Relaxed structures: SrZrO3

Hydrostatic pressure was applied to SrZrO3. The atoms and the lattice relaxed at each pressure.

SrZrO3 (Pm-3m), at 2.5 GPa, relaxed in PBE (Quantum ESPRESSO):
{"group": "Pm-3m", "cell": {"a": 4.151}, "sites": [["O", "3d", 0, 0, 0.5], ["Sr", "1b", 0.5, 0.5, 0.5], ["Zr", "1a", 0, 0, 0]]}

SrZrO3 (Pm-3m), at 2.5 GPa, relaxed in LDA (VASP):
{"group": "Pm-3m", "cell": {"a": 4.084}, "sites": [["O", "3d", 0, 0, 0.5], ["Sr", "1b", 0.5, 0.5, 0.5], ["Zr", "1a", 0, 0, 0]]}

SrZrO3 (Pm-3m), at 2.5 GPa, relaxed in LAK (VASP):
{"group": "Pm-3m", "cell": {"a": 4.156}, "sites": [["O", "3d", 0, 0, 0.5], ["Sr", "1b", 0.5, 0.5, 0.5], ["Zr", "1a", 0, 0, 0]]}

SrZrO3 (Pm-3m), at 2.5 GPa, relaxed in PBEsol (SIESTA):
{"group": "Pm-3m", "cell": {"a": 4.116}, "sites": [["O", "3d", 0, 0, 0.5], ["Sr", "1b", 0.5, 0.5, 0.5], ["Zr", "1a", 0, 0, 0]]}

SrZrO3 (Pm-3m), at 5 GPa, relaxed in PBE (Quantum ESPRESSO):
{"group": "Pm-3m", "cell": {"a": 4.13}, "sites": [["O", "3d", 0, 0, 0.5], ["Sr", "1b", 0.5, 0.5, 0.5], ["Zr", "1a", 0, 0, 0]]}

SrZrO3 (Pm-3m), at 5 GPa, relaxed in LDA (VASP):
{"group": "Pm-3m", "cell": {"a": 4.066}, "sites": [["O", "3d", 0, 0, 0.5], ["Sr", "1b", 0.5, 0.5, 0.5], ["Zr", "1a", 0, 0, 0]]}

SrZrO3 (Pm-3m), at 5 GPa, relaxed in LAK (VASP):
{"group": "Pm-3m", "cell": {"a": 4.137}, "sites": [["O", "3d", 0, 0, 0.5], ["Sr", "1b", 0.5, 0.5, 0.5], ["Zr", "1a", 0, 0, 0]]}

SrZrO3 (Pm-3m), at 5 GPa, relaxed in PBEsol (SIESTA):
{"group": "Pm-3m", "cell": {"a": 4.098}, "sites": [["O", "3d", 0, 0, 0.5], ["Sr", "1b", 0.5, 0.5, 0.5], ["Zr", "1a", 0, 0, 0]]}

SrZrO3 (Pm-3m), at 7.5 GPa, relaxed in PBE (Quantum ESPRESSO):
{"group": "Pm-3m", "cell": {"a": 4.111}, "sites": [["O", "3d", 0, 0, 0.5], ["Sr", "1b", 0.5, 0.5, 0.5], ["Zr", "1a", 0, 0, 0]]}

SrZrO3 (Pm-3m), at 7.5 GPa, relaxed in LDA (VASP):
{"group": "Pm-3m", "cell": {"a": 4.05}, "sites": [["O", "3d", 0, 0, 0.5], ["Sr", "1b", 0.5, 0.5, 0.5], ["Zr", "1a", 0, 0, 0]]}

SrZrO3 (Pm-3m), at 7.5 GPa, relaxed in LAK (VASP):
{"group": "Pm-3m", "cell": {"a": 4.118}, "sites": [["O", "3d", 0, 0, 0.5], ["Sr", "1b", 0.5, 0.5, 0.5], ["Zr", "1a", 0, 0, 0]]}

SrZrO3 (Pm-3m), at 7.5 GPa, relaxed in PBEsol (SIESTA):
{"group": "Pm-3m", "cell": {"a": 4.08}, "sites": [["O", "3d", 0, 0, 0.5], ["Sr", "1b", 0.5, 0.5, 0.5], ["Zr", "1a", 0, 0, 0]]}
